Relaxed structures: BeAg2SnS4

In BeAg2SnS4, one Sn atom in 4 was replaced by V, Ge or In. All runs used one cell of 32 atoms, in which the atoms and the lattice relaxed.

V substituting for Sn in BeAg2SnS4 (I-4), 1 in 4, spin-polarized, relaxed in r2SCAN:
{"group": "I-4", "cell": {"a": 8.052, "c": 20.509}, "sites": [["Ag", "4e", 0, 0, 0.2555], ["Ag", "4f", 0, 0.5, 0.0012], ["Ag", "8g", 0.2324, 0.7472, 0.6313], ["Be", "8g", 0.2465, 0.2488, 0.1256], ["S", "8g", 0.0266, 0.2567, 0.1821], ["S", "8g", 0.0286, 0.7603, 0.4295], ["S", "8g", 0.0313, 0.7586, 0.9314], ["S", "8g", 0.0444, 0.2772, 0.6871], ["Sn", "2a", 0, 0, 0], ["Sn", "2b", 0, 0, 0.5], ["Sn", "2c", 0, 0.5, 0.25], ["V", "2d", 0, 0.5, 0.75]]}

V substituting for Sn in BeAg2SnS4 (I-4), 1 in 4, spin-polarized, relaxed in PBEsol:
{"group": "I-4", "cell": {"a": 7.904, "c": 20.577}, "sites": [["Ag", "4e", 0, 0, 0.2552], ["Ag", "4f", 0, 0.5, 0.0011], ["Ag", "8g", 0.2306, 0.747, 0.632], ["Be", "8g", 0.2458, 0.2498, 0.1254], ["S", "8g", 0.0238, 0.2524, 0.1816], ["S", "8g", 0.0248, 0.7559, 0.4289], ["S", "8g", 0.0291, 0.7543, 0.9307], ["S", "8g", 0.0449, 0.2746, 0.6876], ["Sn", "2a", 0, 0, 0], ["Sn", "2b", 0, 0, 0.5], ["Sn", "2c", 0, 0.5, 0.25], ["V", "2d", 0, 0.5, 0.75]]}

Ge substituting for Sn in BeAg2SnS4 (I-4), 1 in 4, relaxed in r2SCAN:
{"group": "I-4", "cell": {"a": 8.086, "c": 20.399}, "sites": [["Ag", "4e", 0, 0, 0.2526], ["Ag", "4f", 0, 0.5, 0.0044], ["Ag", "8g", 0.2444, 0.752, 0.6272], ["Be", "8g", 0.2418, 0.7483, 0.873], ["Ge", "2d", 0, 0.5, 0.75], ["S", "8g", 0.0284, 0.7567, 0.9322], ["S", "8g", 0.0309, 0.2577, 0.1819], ["S", "8g", 0.0329, 0.275, 0.6868], ["S", "8g", 0.0365, 0.7637, 0.4287], ["Sn", "2a", 0, 0, 0], ["Sn", "2b", 0, 0, 0.5], ["Sn", "2c", 0, 0.5, 0.25]]}

Ge substituting for Sn in BeAg2SnS4 (I-4), 1 in 4, relaxed in PBEsol:
{"group": "I-4", "cell": {"a": 7.933, "c": 20.55}, "sites": [["Ag", "4e", 0, 0, 0.2523], ["Ag", "4f", 0, 0.5, 0.004], ["Ag", "8g", 0.2449, 0.752, 0.627], ["Be", "8g", 0.2423, 0.748, 0.8731], ["Ge", "2d", 0, 0.5, 0.75], ["S", "8g", 0.0264, 0.7523, 0.9317], ["S", "8g", 0.0289, 0.2536, 0.1814], ["S", "8g", 0.0304, 0.2703, 0.6862], ["S", "8g", 0.034, 0.7591, 0.4284], ["Sn", "2a", 0, 0, 0], ["Sn", "2b", 0, 0, 0.5], ["Sn", "2c", 0, 0.5, 0.25]]}

In substituting for Sn in BeAg2SnS4 (I-4), 1 in 4, relaxed in r2SCAN:
{"group": "I-4", "cell": {"a": 8.091, "c": 20.707}, "sites": [["Ag", "4e", 0, 0, 0.2517], ["Ag", "4f", 0, 0.5, 0.5037], ["Ag", "8g", 0.2451, 0.7506, 0.6264], ["Be", "8g", 0.2453, 0.7516, 0.3747], ["In", "2d", 0, 0.5, 0.75], ["S", "8g", 0.03, 0.7553, 0.4335], ["S", "8g", 0.0304, 0.2594, 0.1813], ["S", "8g", 0.033, 0.7613, 0.9303], ["S", "8g", 0.0346, 0.2554, 0.6804], ["Sn", "2a", 0, 0, 0], ["Sn", "2b", 0, 0, 0.5], ["Sn", "2c", 0, 0.5, 0.25]]}

In substituting for Sn in BeAg2SnS4 (I-4), 1 in 4, relaxed in PBEsol:
{"group": "I-4", "cell": {"a": 7.944, "c": 20.816}, "sites": [["Ag", "4e", 0, 0, 0.2511], ["Ag", "4f", 0, 0.5, 0.5033], ["Ag", "8g", 0.2459, 0.7504, 0.6257], ["Be", "8g", 0.2454, 0.7514, 0.3746], ["In", "2d", 0, 0.5, 0.75], ["S", "8g", 0.028, 0.7511, 0.4328], ["S", "8g", 0.0283, 0.2549, 0.1809], ["S", "8g", 0.0312, 0.7568, 0.9299], ["S", "8g", 0.0319, 0.2521, 0.6802], ["Sn", "2a", 0, 0, 0], ["Sn", "2b", 0, 0, 0.5], ["Sn", "2c", 0, 0.5, 0.25]]}
